Relaxed structures: Mg3Y3Au2Ga

Films of Mg3Y3Au2Ga with (10-10) faces were cut to different thicknesses. Each has the bulk's composition, and bare surfaces. Indices refer to the conventional cell of the ordered crystal (P-62m). The in-plane lattice was held at the bulk's, and all atoms relaxed.

Mg3Y3Au2Ga (P-62m), relaxed in PBEsol:
{"group": "P-62m", "cell": {"a": 7.579, "c": 3.997}, "sites": [["Au", "2d", "1/3", "2/3", 0.5], ["Ga", "1a", 0, 0, 0], ["Mg", "3g", 0, 0.2489, 0.5], ["Y", "3f", 0, 0.5893, 0]]}

The (10-10) surface of Mg3Y3Au2Ga (P-62m), 6.6 Å film, relaxed in r2SCAN:
9
Lattice="4.0243 0 0 0 7.6522 0 0 0 18.3923" pbc="T T F"
Y 0 5.544 6.69
Au 2.012 7.628 7.22
Mg 2.012 2.798 7.421
Y 0 0.75 9.196
Ga 0 3.772 9.196
Mg 2.012 5.625 9.196
Mg 2.012 2.798 10.971
Au 2.012 7.628 11.173
Y 0 5.544 11.702

The (10-10) surface of Mg3Y3Au2Ga (P-62m), 6.6 Å film, relaxed in PBEsol:
9
Lattice="3.9971 0 0 0 7.5789 0 0 0 18.3923" pbc="T T F"
Y 0 5.502 6.722
Au 1.999 7.555 7.22
Mg 1.999 2.761 7.403
Y 0 0.728 9.196
Ga 0 3.733 9.196
Mg 1.999 5.585 9.196
Mg 1.999 2.761 10.989
Au 1.999 7.555 11.172
Y 0 5.502 11.671

The (10-10) surface of Mg3Y3Au2Ga (P-62m), 13.1 Å film, relaxed in r2SCAN:
18
Lattice="4.0243 0 0 0 7.6522 0 0 0 24.9562" pbc="T T F"
Y 0 5.61 6.644
Au 2.012 0 7.239
Mg 2.012 2.814 7.378
Ga 0 3.785 9.093
Y 0 0.698 9.242
Mg 2.012 5.655 9.227
Mg 2.012 2.863 10.801
Au 2.012 7.648 11.39
Y 0 5.362 11.855
Y 0 1.536 13.101
Au 2.012 3.822 13.566
Mg 2.012 6.689 14.155
Mg 2.012 1.829 15.729
Y 0 4.524 15.714
Ga 0 7.611 15.863
Mg 2.012 6.64 17.579
Au 2.012 3.826 17.717
Y 0 1.784 18.312

The (10-10) surface of Mg3Y3Au2Ga (P-62m), 13.1 Å film, relaxed in PBEsol:
18
Lattice="3.9971 0 0 0 7.5789 0 0 0 24.9562" pbc="T T F"
Y 0 5.568 6.701
Au 1.999 0.004 7.272
Mg 1.999 2.78 7.387
Ga 0 3.748 9.12
Y 0 0.688 9.266
Mg 1.999 5.618 9.262
Mg 1.999 2.824 10.831
Au 1.999 7.57 11.4
Y 0 5.304 11.857
Y 0 1.515 13.099
Au 1.999 3.78 13.557
Mg 1.999 6.613 14.125
Mg 1.999 1.829 15.695
Y 0 4.478 15.691
Ga 0 7.538 15.837
Mg 1.999 6.57 17.57
Au 1.999 3.793 17.684
Y 0 1.779 18.255

The (10-10) surface of Mg3Y3Au2Ga (P-62m), 19.7 Å film, relaxed in r2SCAN:
27
Lattice="4.0243 0 0 0 7.6522 0 0 0 31.5201" pbc="T T F"
Y 0 5.633 6.611
Au 2.012 0.02 7.217
Mg 2.012 2.838 7.346
Ga 0 3.814 9.069
Y 0 0.713 9.224
Mg 2.012 5.674 9.211
Mg 2.012 2.882 10.773
Au 2.012 -0.001 11.38
Y 0 5.364 11.855
Y 0 1.552 13.062
Au 2.012 3.804 13.577
Mg 2.012 6.667 14.129
Mg 2.012 1.843 15.76
Y 0 4.464 15.76
Ga 0 7.6 15.76
Mg 2.012 6.667 17.391
Au 2.012 3.804 17.943
Y 0 1.552 18.458
Y 0 5.364 19.665
Au 2.012 -0.001 20.14
Mg 2.012 2.882 20.747
Y 0 0.713 22.296
Mg 2.012 5.674 22.309
Ga 0 3.814 22.451
Mg 2.012 2.838 24.174
Au 2.012 0.02 24.303
Y 0 5.633 24.91

The (10-10) surface of Mg3Y3Au2Ga (P-62m), 19.7 Å film, relaxed in PBEsol:
27
Lattice="3.9971 0 0 0 7.5789 0 0 0 31.5201" pbc="T T F"
Y 0 5.597 6.697
Au 1.999 0.025 7.279
Mg 1.999 2.805 7.383
Ga 0 3.776 9.123
Y 0 0.706 9.276
Mg 1.999 5.638 9.274
Mg 1.999 2.843 10.834
Au 1.999 7.574 11.42
Y 0 5.305 11.885
Y 0 1.532 13.091
Au 1.999 3.764 13.595
Mg 1.999 6.592 14.129
Mg 1.999 1.841 15.76
Y 0 4.424 15.76
Ga 0 7.525 15.76
Mg 1.999 6.592 17.391
Au 1.999 3.764 17.925
Y 0 1.532 18.43
Y 0 5.305 19.636
Au 1.999 7.574 20.1
Mg 1.999 2.843 20.686
Y 0 0.706 22.244
Mg 1.999 5.638 22.246
Ga 0 3.776 22.397
Mg 1.999 2.805 24.137
Au 1.999 0.025 24.241
Y 0 5.597 24.823
